Relaxed structures: InGaAlN3

In InGaAlN3, every N atom was replaced by P, As or Sb. Each began in the structure of InGaAlN3, and the atoms and the lattice relaxed within its symmetry.

InGaAlP3 (P3m1), relaxed in PBE (VASP):
{"group": "P3m1", "cell": {"a": 3.986, "c": 19.738}, "sites": [["Al", "1a", 0, 0, 0.1638], ["Al", "1a", 0, 0, 0.5032], ["Ga", "1b", "1/3", "2/3", 0.0033], ["Ga", "1b", "1/3", "2/3", 0.6627], ["In", "1a", 0, 0, 0.8324], ["In", "1b", "1/3", "2/3", 0.3321], ["P", "1a", 0, 0, 0.0425], ["P", "1a", 0, 0, 0.3828], ["P", "1a", 0, 0, 0.7019], ["P", "1b", "1/3", "2/3", 0.2016], ["P", "1b", "1/3", "2/3", 0.5411], ["P", "1b", "1/3", "2/3", 0.8826]]}

InGaAlAs3 (P3m1), relaxed in PBE (VASP):
{"group": "P3m1", "cell": {"a": 4.152, "c": 20.56}, "sites": [["Al", "1a", 0, 0, 0.1642], ["Al", "1a", 0, 0, 0.5029], ["As", "1a", 0, 0, 0.0427], ["As", "1a", 0, 0, 0.3823], ["As", "1a", 0, 0, 0.7022], ["As", "1b", "1/3", "2/3", 0.2021], ["As", "1b", "1/3", "2/3", 0.5408], ["As", "1b", "1/3", "2/3", 0.8822], ["Ga", "1b", "1/3", "2/3", 0.0033], ["Ga", "1b", "1/3", "2/3", 0.6628], ["In", "1a", 0, 0, 0.8323], ["In", "1b", "1/3", "2/3", 0.3322]]}

InGaAlSb3 (P3m1), relaxed in PBE (VASP):
{"group": "P3m1", "cell": {"a": 4.483, "c": 22.207}, "sites": [["Al", "1a", 0, 0, 0.1642], ["Al", "1a", 0, 0, 0.5028], ["Ga", "1b", "1/3", "2/3", 0.0026], ["Ga", "1b", "1/3", "2/3", 0.664], ["In", "1a", 0, 0, 0.8321], ["In", "1b", "1/3", "2/3", 0.3321], ["Sb", "1a", 0, 0, 0.0419], ["Sb", "1a", 0, 0, 0.3811], ["Sb", "1a", 0, 0, 0.7031], ["Sb", "1b", "1/3", "2/3", 0.2031], ["Sb", "1b", "1/3", "2/3", 0.5418], ["Sb", "1b", "1/3", "2/3", 0.8812]]}
